InAl7P5As3 (Cm)

This crystal was derived from InGa7P5As3 (Cm; itself made from GaP by substitution) by replacing Ga by Al.

VASP relaxed the cell in PBE, with PBE PAW potentials (Al, P, As, In_d), a 520 eV cutoff, Gaussian smearing of 0.1 eV. That geometry also served for the hybrid HSE06@PBE (GPAW). A copy was also relaxed with the machine-learned potential PET-OMAD-S.

Computing times, on virtual CPUs of a shared server
Method | k-points | One run
PBE (VASP) | 6×4×6 | not given
r2SCAN (GPAW) | 6×4×6 | 48 min on 8 CPUs
HSE06@PBE (GPAW) | 3×2×3 | 4.4 min on 4 CPUs
PET-OMAD-S | n/a | under 1 s on 1 CPU
One run is the wall time to compute the 16-atom cell from scratch, at fixed geometry with those k-points, plus any analysis of its bands, orbitals and charges, which differs between methods.

The HSE06@PBE k-mesh misses a band edge, which was reached by a step of 0.53 eV along the PBE bands. The formation energy's elemental references include orthorhombic P.

The crystal is monoclinic (Cm). Its primitive cell in POSCAR format:
InAl7P5As3
1.0
3.9912 0 0
0 6.9121 0.002
-1.9956 -1.1479 13.0315
P Al As In
5 7 3 1
Direct
0.5912 0.5143 0.1824
0.0902 0.0455 0.1804
0.7236 0.9058 0.4472
0.3449 0.7827 0.6897
0.4684 0.1544 0.9367
0.9993 0.0083 0.9987
0.4997 0.4909 0.9993
0.1225 0.3748 0.2451
0.7498 0.2448 0.4995
0.3766 0.1195 0.7532
0.253 0.7565 0.5059
0.8744 0.6317 0.7488
0.9693 0.6579 0.9386
0.2179 0.4087 0.4357
0.8445 0.2815 0.6891
0.6248 0.8727 0.2497

At 0 K, PET-OMAD-S finds no imaginary vibration in a supercell of 64 atoms.

Band gap (eV): PBE gives 1.48, HSE06@PBE gives 2.20
Formation energy (eV/atom): PBE gives −0.521, PET-OMAD-S gives −0.468
Volume per atom (Å³): PBE gives 22.47, PET-OMAD-S gives 21.91
Bulk modulus (GPa): PET-OMAD-S gives 74

In PBE the gap is indirect; the valence edge is mainly P p and As p; the conduction edge is mainly Al p and As s.